Relaxed structures: ErHBr2

In ErHBr2, every Er atom was replaced by Y, La or Gd. Each began in the structure of ErHBr2, and the atoms and the lattice relaxed within its symmetry.

YHBr2 (P63/mmc), relaxed in HSE06+D3(BJ):
{"group": "P6_3/mmc", "cell": {"a": 3.778, "c": 13.66}, "sites": [["Br", "4f", "1/3", "2/3", 0.6113], ["H", "2c", "1/3", "2/3", 0.25], ["Y", "2b", 0, 0, 0.25]]}

LaHBr2 (P63/mmc), relaxed in rVV10:
{"group": "P6_3/mmc", "cell": {"a": 4.131, "c": 13.862}, "sites": [["Br", "4f", "1/3", "2/3", 0.6073], ["H", "2c", "1/3", "2/3", 0.25], ["La", "2b", 0, 0, 0.25]]}

LaHBr2 (P63/mmc), relaxed in HSE06+D3(BJ):
{"group": "P6_3/mmc", "cell": {"a": 4.055, "c": 13.552}, "sites": [["Br", "4f", "1/3", "2/3", 0.6074], ["H", "2c", "1/3", "2/3", 0.25], ["La", "2b", 0, 0, 0.25]]}

GdHBr2 (P63/mmc), spin-polarized, relaxed in r2SCAN+D3(BJ):
{"group": "P6_3/mmc", "cell": {"a": 3.864, "c": 14.001}, "sites": [["Br", "4f", "1/3", "2/3", 0.613], ["Gd", "2b", 0, 0, 0.25], ["H", "2c", "1/3", "2/3", 0.25]]}

GdHBr2 (P63/mmc), spin-polarized, relaxed in HSE06+D3(BJ):
{"group": "P6_3/mmc", "cell": {"a": 3.832, "c": 13.602}, "sites": [["Br", "4f", "1/3", "2/3", 0.6099], ["Gd", "2b", 0, 0, 0.25], ["H", "2c", "1/3", "2/3", 0.25]]}

GdHBr2 (P63/mmc), held on the lattice of ErHBr2, spin-polarized, relaxed in rVV10:
{"group": "P6_3/mmc", "cell": {"a": 3.845, "c": 13.788}, "sites": [["Br", "4f", "1/3", "2/3", 0.608], ["Gd", "2b", 0, 0, 0.25], ["H", "2c", "1/3", "2/3", 0.25]]}

GdHBr2 (P63/mmc), held on the lattice of ErHBr2, spin-polarized, relaxed in r2SCAN+D3(BJ):
{"group": "P6_3/mmc", "cell": {"a": 3.78, "c": 13.96}, "sites": [["Br", "4f", "1/3", "2/3", 0.611], ["Gd", "2b", 0, 0, 0.25], ["H", "2c", "1/3", "2/3", 0.25]]}

GdHBr2 (P63/mmc), held on the lattice of ErHBr2, spin-polarized, relaxed in HSE06+D3(BJ):
{"group": "P6_3/mmc", "cell": {"a": 3.747, "c": 13.609}, "sites": [["Br", "4f", "1/3", "2/3", 0.6083], ["Gd", "2b", 0, 0, 0.25], ["H", "2c", "1/3", "2/3", 0.25]]}
